Relaxed structures: Ga4Al2PAs5

Biaxial strain was applied to Ga4Al2PAs5 in the (100) plane. Positive strain is tensile. Indices refer to the conventional cell of the ordered crystal (Cm). The atoms and the rest of the lattice relaxed, so that the only stress is the imposed one.

Ga4Al2PAs5 (Cm), -1.5% biaxial strain in the (100) plane, relaxed in PBEsol (VASP):
{"group": "Cm", "cell": {"a": 20.78, "b": 3.927, "c": 6.79, "beta": 109.01}, "sites": [["Al", "2a", 0.3342, 0.5, 0.5078], ["Al", "2a", 0.496, 0.5, 0.9945], ["As", "2a", 0.0414, 0, 0.3725], ["As", "2a", 0.0418, 0.5, 0.8769], ["As", "2a", 0.2096, 0.5, 0.3777], ["As", "2a", 0.2096, 0, 0.8748], ["As", "2a", 0.3757, 0, 0.3755], ["Ga", "2a", 0.1653, 0, 0.4978], ["Ga", "2a", 0.1668, 0.5, 0.0009], ["Ga", "2a", 0.3345, 0, 0.9951], ["Ga", "2a", 0.4999, 0, 0.5005], ["P", "2a", 0.375, 0.5, 0.876]]}

Ga4Al2PAs5 (Cm), +1.5% biaxial strain in the (100) plane, relaxed in PBEsol (VASP):
{"group": "Cm", "cell": {"a": 20.577, "b": 4.046, "c": 6.997, "beta": 109.81}, "sites": [["Al", "2a", 0.3355, 0.5, 0.5092], ["Al", "2a", 0.4973, 0.5, 0.9964], ["As", "2a", 0.0404, 0, 0.3723], ["As", "2a", 0.0405, 0.5, 0.8751], ["As", "2a", 0.2085, 0, 0.8738], ["As", "2a", 0.2087, 0.5, 0.3768], ["As", "2a", 0.3743, 0, 0.374], ["Ga", "2a", 0.0007, 0.5, 0.5011], ["Ga", "2a", 0.1665, 0, 0.4989], ["Ga", "2a", 0.1677, 0.5, 0.002], ["Ga", "2a", 0.3354, 0, 0.9955], ["P", "2a", 0.3743, 0.5, 0.875]]}

Ga4Al2PAs5 (Cm), +3% biaxial strain in the (100) plane, relaxed in PBEsol (VASP):
{"group": "Cm", "cell": {"a": 20.489, "b": 4.106, "c": 7.1, "beta": 110.2}, "sites": [["Al", "2a", 0.3361, 0.5, 0.51], ["Al", "2a", 0.4979, 0.5, 0.9971], ["As", "2a", 0.0398, 0, 0.372], ["As", "2a", 0.04, 0.5, 0.8744], ["As", "2a", 0.208, 0, 0.8731], ["As", "2a", 0.2083, 0.5, 0.3763], ["As", "2a", 0.3737, 0, 0.3736], ["Ga", "2a", 0.001, 0.5, 0.5015], ["Ga", "2a", 0.167, 0, 0.4991], ["Ga", "2a", 0.1682, 0.5, 0.0024], ["Ga", "2a", 0.3358, 0, 0.9959], ["P", "2a", 0.374, 0.5, 0.8745]]}

Ga4Al2PAs5 (Cm), +3% biaxial strain in the (100) plane, other dimensions held, relaxed in PBEsol (VASP):
{"group": "Cm", "cell": {"a": 20.744, "b": 4.106, "c": 7.1, "beta": 109.95}, "sites": [["Al", "2a", 0.3356, 0.5, 0.5094], ["Al", "2a", 0.4975, 0.5, 0.9967], ["As", "2a", 0.0402, 0, 0.3723], ["As", "2a", 0.0403, 0.5, 0.8749], ["As", "2a", 0.2084, 0, 0.8735], ["As", "2a", 0.2086, 0.5, 0.3765], ["As", "2a", 0.3742, 0, 0.3743], ["Ga", "2a", 0.0008, 0.5, 0.5013], ["Ga", "2a", 0.1667, 0, 0.4987], ["Ga", "2a", 0.1678, 0.5, 0.0019], ["Ga", "2a", 0.3355, 0, 0.9958], ["P", "2a", 0.3744, 0.5, 0.8747]]}
